Relaxed structures: RbKO

In RbKO, every O atom was replaced by S or Se. Each began in the structure of RbKO, and the atoms and the lattice relaxed within its symmetry.

RbKO (F-43m), relaxed in PBEsol (VASP):
{"group": "F-43m", "cell": {"a": 6.535}, "sites": [["K", "4b", 0, 0, 0.5], ["O", "4c", 0.25, 0.25, 0.25], ["Rb", "4a", 0, 0, 0]]}

RbKO (F-43m), relaxed in LDA (Quantum ESPRESSO):
{"group": "F-43m", "cell": {"a": 6.358}, "sites": [["K", "4b", 0, 0, 0.5], ["O", "4c", 0.25, 0.25, 0.25], ["Rb", "4a", 0, 0, 0]]}

RbKS (F-43m), relaxed in r2SCAN (VASP):
{"group": "F-43m", "cell": {"a": 7.605}, "sites": [["K", "4b", 0, 0, 0.5], ["Rb", "4a", 0, 0, 0], ["S", "4c", 0.25, 0.25, 0.25]]}

RbKS (F-43m), relaxed in PBEsol (VASP):
{"group": "F-43m", "cell": {"a": 7.524}, "sites": [["K", "4b", 0, 0, 0.5], ["Rb", "4a", 0, 0, 0], ["S", "4c", 0.25, 0.25, 0.25]]}

RbKSe (F-43m), relaxed in r2SCAN (VASP):
{"group": "F-43m", "cell": {"a": 7.883}, "sites": [["K", "4b", 0, 0, 0.5], ["Rb", "4a", 0, 0, 0], ["Se", "4c", 0.25, 0.25, 0.25]]}

RbKSe (F-43m), relaxed in PBEsol (VASP):
{"group": "F-43m", "cell": {"a": 7.8}, "sites": [["K", "4b", 0, 0, 0.5], ["Rb", "4a", 0, 0, 0], ["Se", "4c", 0.25, 0.25, 0.25]]}

RbKSe (F-43m), relaxed in LDA (Quantum ESPRESSO):
{"group": "F-43m", "cell": {"a": 7.622}, "sites": [["K", "4b", 0, 0, 0.5], ["Rb", "4a", 0, 0, 0], ["Se", "4c", 0.25, 0.25, 0.25]]}
